Computed properties of P2S2Se (R-3m)

P2S2Se was built from Bi2S2Se (R-3m) by replacing Bi by Sc, then replacing Sc by P.

How was it computed?
The geometry is from r2SCAN+D3(BJ) (VASP, 450 eV cutoff) under symmetry constraints. Values from the hybrid HSE06+D3(BJ) (VASP) and rev-vdW-DF2 (VASP) follow a separate relaxation.

Computing times, on virtual CPUs of a shared AMD EPYC server
Method | k-points | One run
r2SCAN+D3(BJ) (VASP) | 9×9×9 | 2.9 min on 1 CPU
rev-vdW-DF2 (VASP) | 9×9×9 | 75 s on 1 CPU
SCAN (VASP) | 9×9×9 | 3.6 min on 1 CPU
HLE17 (VASP) | 9×9×9 | 2.7 min on 1 CPU
HSEsol (VASP) | 5×5×5 | 2.3 min on 12 CPUs
HSE06+D3(BJ) (VASP) | 5×5×5 | 2.1 min on 16 CPUs
RPA@r2SCAN (VASP) | n/a | 42 min on 16 CPUs
One run is the wall time to compute the 5-atom cell from scratch, at fixed geometry with those k-points, plus any analysis of its bands, orbitals and charges, which differs between methods. Semilocal runs correct the energies, forces and stresses of HSEsol (VASP) and HSE06+D3(BJ) (VASP) for a coarse k-mesh, and a single run's time leaves them out. The RPA's time for a cell covers about twenty starts of its program, on the primitive cell and several k-meshes, which count as one run.

A machine-learned potential finds that this structure, once disturbed, distorts and gains at least 102 meV per atom. The formation energy's elemental references include orthorhombic P and the S8 molecule. HSE06+D3(BJ) (VASP): In tests on layered crystals, this functional made a layer's own lattice about 1% too small, and put the layers about 3% too close. The HSE06+D3(BJ) k-mesh is coarse, which can put its gap about 0.05 eV off.

What does the calculation predict?
Property | r2SCAN+D3(BJ) | HSE06+D3(BJ) | rev-vdW-DF2
Band gap (eV) | 0.38 | 0.59 | 0.35
Formation energy (eV/atom) | 0.089 | 0.072 | 0.004
Volume per atom (Å³) | 18.85 | 17.73 | 19.09
Bulk modulus (GPa) | 46 | n/a | 44
Harmonic-mean electron mass (m_e) | 0.158 | 0.162 | 0.134
Harmonic-mean hole mass (m_e) | 0.41 | 0.35 | 0.36

In r2SCAN+D3(BJ) the gap is indirect; the valence edge is mainly S p and P s; the conduction edge is mainly P p. Local-orbital LDA in the program SIESTA disagrees on the formation energy, giving −0.166 eV/atom.

What is known of its stability?
At 0 K, rev-vdW-DF2 finds it unstable, with imaginary vibration at the zone centre (down to 168i cm⁻¹). In r2SCAN+D3(BJ) it is unstable against its elements. The RPA's numerical error is about 5 meV per atom in a crystal with a clear gap and 15 in one without, or at times three times that, so it doesn't resolve smaller differences. In RPA@r2SCAN (VASP), at the r2SCAN+D3(BJ) geometry, this crystal's formation energy from the elements is 0.112 eV/atom.

Where are the atoms?
The crystal is trigonal, R-3m (No. 166, hexagonal axes), with a = 3.491 Å, c = 26.789 Å. Its sites are S 6c (0, 0, 0.2220); Se 3a (0, 0, 0); P 6c (0, 0, 0.3968). P has 3 S at 2.39 and 3 Se at 2.64 Å.